Relaxed structures: Ba2ScTaO6

A uniaxial stress strained Ba2ScTaO6 along [001]. Positive strain is tensile. The atoms and the rest of the lattice relaxed, so that the only stress is the imposed one.

Ba2ScTaO6 (P4/mmm), relaxed in PBEsol (VASP):
{"group": "P4/mmm", "cell": {"a": 4.085, "c": 8.278}, "sites": [["Ba", "2h", 0.5, 0.5, 0.2716], ["O", "2e", 0, 0.5, 0.5], ["O", "2f", 0, 0.5, 0], ["O", "2g", 0, 0, 0.2355], ["Sc", "1b", 0, 0, 0.5], ["Ta", "1a", 0, 0, 0]]}

Ba2ScTaO6 (P4/mmm), -0.5% uniaxial strain along [001], relaxed in PBEsol (VASP):
{"group": "P4/mmm", "cell": {"a": 4.089, "c": 8.237}, "sites": [["Ba", "2h", 0.5, 0.5, 0.2715], ["O", "2e", 0, 0.5, 0.5], ["O", "2f", 0, 0.5, 0], ["O", "2g", 0, 0, 0.236], ["Sc", "1b", 0, 0, 0.5], ["Ta", "1a", 0, 0, 0]]}

Ba2ScTaO6 (P4/mmm), -0.5% uniaxial strain along [001], relaxed in LDA (Quantum ESPRESSO):
{"group": "P4/mmm", "cell": {"a": 4.057, "c": 8.165}, "sites": [["Ba", "2h", 0.5, 0.5, 0.2709], ["O", "2e", 0, 0.5, 0.5], ["O", "2f", 0, 0.5, 0], ["O", "2g", 0, 0, 0.2367], ["Sc", "1b", 0, 0, 0.5], ["Ta", "1a", 0, 0, 0]]}

Ba2ScTaO6 (P4/mmm), -0.5% uniaxial strain along [001], relaxed in r2SCAN (VASP):
{"group": "P4/mmm", "cell": {"a": 4.111, "c": 8.29}, "sites": [["Ba", "2h", 0.5, 0.5, 0.2707], ["O", "2e", 0, 0.5, 0.5], ["O", "2f", 0, 0.5, 0], ["O", "2g", 0, 0, 0.2344], ["Sc", "1b", 0, 0, 0.5], ["Ta", "1a", 0, 0, 0]]}

Ba2ScTaO6 (P4/mmm), -1% uniaxial strain along [001], relaxed in PBEsol (VASP):
{"group": "P4/mmm", "cell": {"a": 4.093, "c": 8.195}, "sites": [["Ba", "2h", 0.5, 0.5, 0.2714], ["O", "2e", 0, 0.5, 0.5], ["O", "2f", 0, 0.5, 0], ["O", "2g", 0, 0, 0.2366], ["Sc", "1b", 0, 0, 0.5], ["Ta", "1a", 0, 0, 0]]}

Ba2ScTaO6 (P4/mmm), -1% uniaxial strain along [001], relaxed in LDA (Quantum ESPRESSO):
{"group": "P4/mmm", "cell": {"a": 4.061, "c": 8.124}, "sites": [["Ba", "2h", 0.5, 0.5, 0.2708], ["O", "2e", 0, 0.5, 0.5], ["O", "2f", 0, 0.5, 0], ["O", "2g", 0, 0, 0.2373], ["Sc", "1b", 0, 0, 0.5], ["Ta", "1a", 0, 0, 0]]}

Ba2ScTaO6 (P4/mmm), -1% uniaxial strain along [001], relaxed in r2SCAN (VASP):
{"group": "P4/mmm", "cell": {"a": 4.115, "c": 8.249}, "sites": [["Ba", "2h", 0.5, 0.5, 0.2707], ["O", "2e", 0, 0.5, 0.5], ["O", "2f", 0, 0.5, 0], ["O", "2g", 0, 0, 0.235], ["Sc", "1b", 0, 0, 0.5], ["Ta", "1a", 0, 0, 0]]}

Ba2ScTaO6 (P4/mmm), -1.5% uniaxial strain along [001], relaxed in PBEsol (VASP):
{"group": "P4/mmm", "cell": {"a": 4.097, "c": 8.154}, "sites": [["Ba", "2h", 0.5, 0.5, 0.2713], ["O", "2e", 0, 0.5, 0.5], ["O", "2f", 0, 0.5, 0], ["O", "2g", 0, 0, 0.2371], ["Sc", "1b", 0, 0, 0.5], ["Ta", "1a", 0, 0, 0]]}

Ba2ScTaO6 (P4/mmm), -1.5% uniaxial strain along [001], relaxed in LDA (Quantum ESPRESSO):
{"group": "P4/mmm", "cell": {"a": 4.066, "c": 8.083}, "sites": [["Ba", "2h", 0.5, 0.5, 0.2707], ["O", "2e", 0, 0.5, 0.5], ["O", "2f", 0, 0.5, 0], ["O", "2g", 0, 0, 0.2379], ["Sc", "1b", 0, 0, 0.5], ["Ta", "1a", 0, 0, 0]]}

Ba2ScTaO6 (P4/mmm), -1.5% uniaxial strain along [001], relaxed in r2SCAN (VASP):
{"group": "P4/mmm", "cell": {"a": 4.12, "c": 8.207}, "sites": [["Ba", "2h", 0.5, 0.5, 0.2706], ["O", "2e", 0, 0.5, 0.5], ["O", "2f", 0, 0.5, 0], ["O", "2g", 0, 0, 0.2356], ["Sc", "1b", 0, 0, 0.5], ["Ta", "1a", 0, 0, 0]]}

Ba2ScTaO6 (P4/mmm), -1.5% uniaxial strain along [001], other dimensions held, relaxed in PBEsol (VASP):
{"group": "P4/mmm", "cell": {"a": 4.085, "c": 8.154}, "sites": [["Ba", "2h", 0.5, 0.5, 0.2713], ["O", "2e", 0, 0.5, 0.5], ["O", "2f", 0, 0.5, 0], ["O", "2g", 0, 0, 0.2372], ["Sc", "1b", 0, 0, 0.5], ["Ta", "1a", 0, 0, 0]]}

Ba2ScTaO6 (P4/mmm), -1.5% uniaxial strain along [001], other dimensions held, relaxed in LDA (Quantum ESPRESSO):
{"group": "P4/mmm", "cell": {"a": 4.053, "c": 8.083}, "sites": [["Ba", "2h", 0.5, 0.5, 0.2707], ["O", "2e", 0, 0.5, 0.5], ["O", "2f", 0, 0.5, 0], ["O", "2g", 0, 0, 0.2379], ["Sc", "1b", 0, 0, 0.5], ["Ta", "1a", 0, 0, 0]]}

Ba2ScTaO6 (P4/mmm), -1.5% uniaxial strain along [001], other dimensions held, relaxed in r2SCAN (VASP):
{"group": "P4/mmm", "cell": {"a": 4.107, "c": 8.207}, "sites": [["Ba", "2h", 0.5, 0.5, 0.2706], ["O", "2e", 0, 0.5, 0.5], ["O", "2f", 0, 0.5, 0], ["O", "2g", 0, 0, 0.2356], ["Sc", "1b", 0, 0, 0.5], ["Ta", "1a", 0, 0, 0]]}
